Relaxed structures: Mg5GaSn

In Mg5GaSn, every Mg atom was replaced by Al or Zn. Each began in the structure of Mg5GaSn, and the atoms and the lattice relaxed within its symmetry.

Mg5GaSn (P4/mmm), relaxed in AM05 (VASP):
{"group": "P4/mmm", "cell": {"a": 4.653, "c": 7.12}, "sites": [["Ga", "1b", 0, 0, 0.5], ["Mg", "1a", 0, 0, 0], ["Mg", "4i", 0, 0.5, 0.2882], ["Sn", "1c", 0.5, 0.5, 0]]}

Mg5GaSn (P4/mmm), relaxed in r2SCAN+SOC (our DFT code):
{"group": "P4/mmm", "cell": {"a": 4.659, "c": 7.096}, "sites": [["Ga", "1b", 0, 0, 0.5], ["Mg", "1a", 0, 0, 0], ["Mg", "4i", 0, 0.5, 0.2876], ["Sn", "1c", 0.5, 0.5, 0]]}

Mg5GaSn (P4/mmm), relaxed in OFR2 (VASP):
{"group": "P4/mmm", "cell": {"a": 4.612, "c": 7.054}, "sites": [["Ga", "1b", 0, 0, 0.5], ["Mg", "1a", 0, 0, 0], ["Mg", "4i", 0, 0.5, 0.2875], ["Sn", "1c", 0.5, 0.5, 0]]}

Mg5GaSn (P4/mmm), relaxed in LDA (CP2K):
{"group": "P4/mmm", "cell": {"a": 4.644, "c": 7.086}, "sites": [["Ga", "1b", 0, 0, 0.5], ["Mg", "1a", 0, 0, 0], ["Mg", "4i", 0, 0.5, 0.2868], ["Sn", "1c", 0.5, 0.5, 0]]}

Al5GaSn (P4/mmm), relaxed in PBEsol (our DFT code):
{"group": "P4/mmm", "cell": {"a": 4.089, "c": 7.944}, "sites": [["Al", "1a", 0, 0, 0], ["Al", "4i", 0, 0.5, 0.2834], ["Ga", "1b", 0, 0, 0.5], ["Sn", "1c", 0.5, 0.5, 0]]}

Al5GaSn (P4/mmm), relaxed in r2SCAN+SOC (our DFT code):
{"group": "P4/mmm", "cell": {"a": 4.075, "c": 7.973}, "sites": [["Al", "1a", 0, 0, 0], ["Al", "4i", 0, 0.5, 0.2823], ["Ga", "1b", 0, 0, 0.5], ["Sn", "1c", 0.5, 0.5, 0]]}

Al5GaSn (P4/mmm), relaxed in OFR2 (VASP):
{"group": "P4/mmm", "cell": {"a": 4.063, "c": 7.95}, "sites": [["Al", "1a", 0, 0, 0], ["Al", "4i", 0, 0.5, 0.2828], ["Ga", "1b", 0, 0, 0.5], ["Sn", "1c", 0.5, 0.5, 0]]}

Al5GaSn (P4/mmm), relaxed in HSE06 (our DFT code):
{"group": "P4/mmm", "cell": {"a": 4.096, "c": 8.061}, "sites": [["Al", "1a", 0, 0, 0], ["Al", "4i", 0, 0.5, 0.2837], ["Ga", "1b", 0, 0, 0.5], ["Sn", "1c", 0.5, 0.5, 0]]}

Al5GaSn (P4/mmm), relaxed in LDA (CP2K):
{"group": "P4/mmm", "cell": {"a": 4.041, "c": 7.882}, "sites": [["Al", "1a", 0, 0, 0], ["Al", "4i", 0, 0.5, 0.2834], ["Ga", "1b", 0, 0, 0.5], ["Sn", "1c", 0.5, 0.5, 0]]}

Zn5GaSn (P4/mmm), unstable to distortion according to a learned potential, relaxed in PBEsol (our DFT code):
{"group": "P4/mmm", "cell": {"a": 4.076, "c": 7.405}, "sites": [["Ga", "1b", 0, 0, 0.5], ["Sn", "1c", 0.5, 0.5, 0], ["Zn", "1a", 0, 0, 0], ["Zn", "4i", 0, 0.5, 0.2876]]}

Zn5GaSn (P4/mmm), unstable to distortion according to a learned potential, relaxed in AM05 (VASP):
{"group": "P4/mmm", "cell": {"a": 4.058, "c": 7.45}, "sites": [["Ga", "1b", 0, 0, 0.5], ["Sn", "1c", 0.5, 0.5, 0], ["Zn", "1a", 0, 0, 0], ["Zn", "4i", 0, 0.5, 0.2858]]}

Zn5GaSn (P4/mmm), unstable to distortion according to a learned potential, relaxed in r2SCAN+SOC (our DFT code):
{"group": "P4/mmm", "cell": {"a": 4.091, "c": 7.413}, "sites": [["Ga", "1b", 0, 0, 0.5], ["Sn", "1c", 0.5, 0.5, 0], ["Zn", "1a", 0, 0, 0], ["Zn", "4i", 0, 0.5, 0.2876]]}

Zn5GaSn (P4/mmm), unstable to distortion according to a learned potential, relaxed in OFR2 (VASP):
{"group": "P4/mmm", "cell": {"a": 4.052, "c": 7.388}, "sites": [["Ga", "1b", 0, 0, 0.5], ["Sn", "1c", 0.5, 0.5, 0], ["Zn", "1a", 0, 0, 0], ["Zn", "4i", 0, 0.5, 0.2871]]}

Zn5GaSn (P4/mmm), unstable to distortion according to a learned potential, relaxed in HSE06 (our DFT code):
{"group": "P4/mmm", "cell": {"a": 4.172, "c": 7.467}, "sites": [["Ga", "1b", 0, 0, 0.5], ["Sn", "1c", 0.5, 0.5, 0], ["Zn", "1a", 0, 0, 0], ["Zn", "4i", 0, 0.5, 0.2889]]}

Zn5GaSn (P4/mmm), unstable to distortion according to a learned potential, relaxed in LDA (CP2K):
{"group": "P4/mmm", "cell": {"a": 3.999, "c": 7.389}, "sites": [["Ga", "1b", 0, 0, 0.5], ["Sn", "1c", 0.5, 0.5, 0], ["Zn", "1a", 0, 0, 0], ["Zn", "4i", 0, 0.5, 0.2854]]}

Al5GaSn (P4/mmm), held on the lattice of Mg5GaSn, relaxed in r2SCAN (our DFT code):
{"group": "P4/mmm", "cell": {"a": 4.66, "c": 7.097}, "sites": [["Al", "1a", 0, 0, 0], ["Al", "4i", 0, 0.5, 0.2773], ["Ga", "1b", 0, 0, 0.5], ["Sn", "1c", 0.5, 0.5, 0]]}

Al5GaSn (P4/mmm), held on the lattice of Mg5GaSn, relaxed in PBEsol (our DFT code):
{"group": "P4/mmm", "cell": {"a": 4.645, "c": 7.111}, "sites": [["Al", "1a", 0, 0, 0], ["Al", "4i", 0, 0.5, 0.2808], ["Ga", "1b", 0, 0, 0.5], ["Sn", "1c", 0.5, 0.5, 0]]}

Al5GaSn (P4/mmm), held on the lattice of Mg5GaSn, relaxed in r2SCAN+SOC (our DFT code):
{"group": "P4/mmm", "cell": {"a": 4.66, "c": 7.094}, "sites": [["Al", "1a", 0, 0, 0], ["Al", "4i", 0, 0.5, 0.2769], ["Ga", "1b", 0, 0, 0.5], ["Sn", "1c", 0.5, 0.5, 0]]}

Al5GaSn (P4/mmm), held on the lattice of Mg5GaSn, relaxed in OFR2 (VASP):
{"group": "P4/mmm", "cell": {"a": 4.612, "c": 7.053}, "sites": [["Al", "1a", 0, 0, 0], ["Al", "4i", 0, 0.5, 0.28], ["Ga", "1b", 0, 0, 0.5], ["Sn", "1c", 0.5, 0.5, 0]]}

Al5GaSn (P4/mmm), held on the lattice of Mg5GaSn, relaxed in HSE06 (our DFT code):
{"group": "P4/mmm", "cell": {"a": 4.665, "c": 7.156}, "sites": [["Al", "1a", 0, 0, 0], ["Al", "4i", 0, 0.5, 0.2818], ["Ga", "1b", 0, 0, 0.5], ["Sn", "1c", 0.5, 0.5, 0]]}

Al5GaSn (P4/mmm), held on the lattice of Mg5GaSn, relaxed in LDA (CP2K):
{"group": "P4/mmm", "cell": {"a": 4.644, "c": 7.088}, "sites": [["Al", "1a", 0, 0, 0], ["Al", "4i", 0, 0.5, 0.2801], ["Ga", "1b", 0, 0, 0.5], ["Sn", "1c", 0.5, 0.5, 0]]}
